Computed properties of NaCuZrO3 (Cmcm)

This crystal was built from NaCuZrS3 (Cmcm) by replacing S by O.

VASP relaxed the cell in r2SCAN, with PBE PAW potentials (O, Na_pv, Cu, Zr_sv), a 520 eV cutoff, Gaussian smearing of 0.1 eV. That geometry also served for the hybrid HSE06 (VASP). A copy was also relaxed with PBEsol (VASP).

Computing times, on virtual CPUs of a shared AMD EPYC server
Method | k-points | One run
r2SCAN (VASP) | 9×9×3 | 6.8 min on 16 CPUs
PBEsol (VASP) | 9×9×3 | 2.2 min on 6 CPUs
HSE06 (VASP) | 5×5×2 | 51 min on 16 CPUs
One run is the wall time to compute the 12-atom cell from scratch, at fixed geometry with those k-points, plus any analysis of its bands, orbitals and charges, which differs between methods.

An atom moved by 1.1 Å as the cell relaxed, so its bonds may not be those that it was built with. A machine-learned potential finds that this structure, once disturbed, distorts and gains at least 31 meV per atom.

data_NaCuZrO3
_symmetry_space_group_name_H-M 'Cmcm'
_symmetry_Int_Tables_number 63
_cell_length_a 3.328
_cell_length_b 12.466
_cell_length_c 8.095
_cell_angle_alpha 90
_cell_angle_beta 90
_cell_angle_gamma 90
loop_
_atom_site_label
_atom_site_fract_x
_atom_site_fract_y
_atom_site_fract_z
Na1 0 0.6728 0.25
O1 0 0.0406 0.25
O2 0 0.3911 0.0253
Cu1 0 0.3762 0.25
Zr1 0 0 0

Na has 4 O at 2.34 to 2.37 Å; Zr has 6 O at 2.09 to 2.16 Å.

At 0 K, the machine-learned potential SevenNet-0 finds it unstable against strain.

Property | r2SCAN | HSE06 | PBEsol
Band gap (eV) | 2.60 | 3.65 | 2.37
Formation energy (eV/atom) | −2.351 | n/a | −2.175
Volume per atom (Å³) | 13.99 | n/a | 13.83
Harmonic-mean electron mass (m_e) | 1.002 | n/a | 0.986
Harmonic-mean hole mass (m_e) | 1.93 | n/a | 1.89

In r2SCAN the gap is indirect; the valence edge is mainly Cu d and O p.